Relaxed structures: ZrSnS2Te2

In ZrSnS2Te2, one Zr atom in 4 was replaced by La or Ta. All runs used one cell of 24 atoms, in which the atoms and the lattice relaxed.

ZrSnS2Te2 (P3m1), relaxed in PBE+D3(BJ) (VASP):
{"group": "P3m1", "cell": {"a": 3.824, "c": 12.384}, "sites": [["S", "1a", 0, 0, 0.5081], ["S", "1b", "1/3", "2/3", 0.7332], ["Sn", "1c", "2/3", "1/3", 0.8486], ["Te", "1a", 0, 0, 0.0026], ["Te", "1c", "2/3", "1/3", 0.2512], ["Zr", "1b", "1/3", "2/3", 0.4064]]}

La substituting for Zr in ZrSnS2Te2 (P3m1), 1 in 4, relaxed in PBE+D3(BJ) (VASP):
{"group": "P3m1", "cell": {"a": 7.857, "c": 11.814}, "sites": [["La", "1a", 0, 0, 0.5489], ["S", "1a", 0, 0, 0.2753], ["S", "1b", "1/3", "2/3", 0.4977], ["S", "3d", 0.0046, 0.5023, 0.2689], ["S", "3d", 0.3853, 0.1927, 0.4859], ["Sn", "1c", "2/3", "1/3", 0.1518], ["Sn", "3d", 0.1687, 0.3375, 0.1516], ["Te", "1b", "1/3", "2/3", 0.9897], ["Te", "1c", "2/3", "1/3", 0.7631], ["Te", "3d", 0.1636, 0.3272, 0.753], ["Te", "3d", 0.3313, 0.1657, 0.9973], ["Zr", "3d", 0.001, 0.5005, 0.601]]}

Ta substituting for Zr in ZrSnS2Te2 (P3m1), 1 in 4, relaxed in PBE+D3(BJ) (VASP):
{"group": "P3m1", "cell": {"a": 7.568, "c": 12.433}, "sites": [["S", "1a", 0, 0, 0.2677], ["S", "1b", "1/3", "2/3", 0.4863], ["S", "3d", 0.3131, 0.1565, 0.4933], ["S", "3d", 0.5012, 0.0025, 0.2677], ["Sn", "1c", "2/3", "1/3", 0.151], ["Sn", "3d", 0.1664, 0.3329, 0.1522], ["Ta", "1a", 0, 0, 0.6056], ["Te", "1b", "1/3", "2/3", 0.9979], ["Te", "1c", "2/3", "1/3", 0.7465], ["Te", "3d", 0.1668, 0.3335, 0.7483], ["Te", "3d", 0.333, 0.1665, 0.9961], ["Zr", "3d", 0.5005, 0.0011, 0.5907]]}
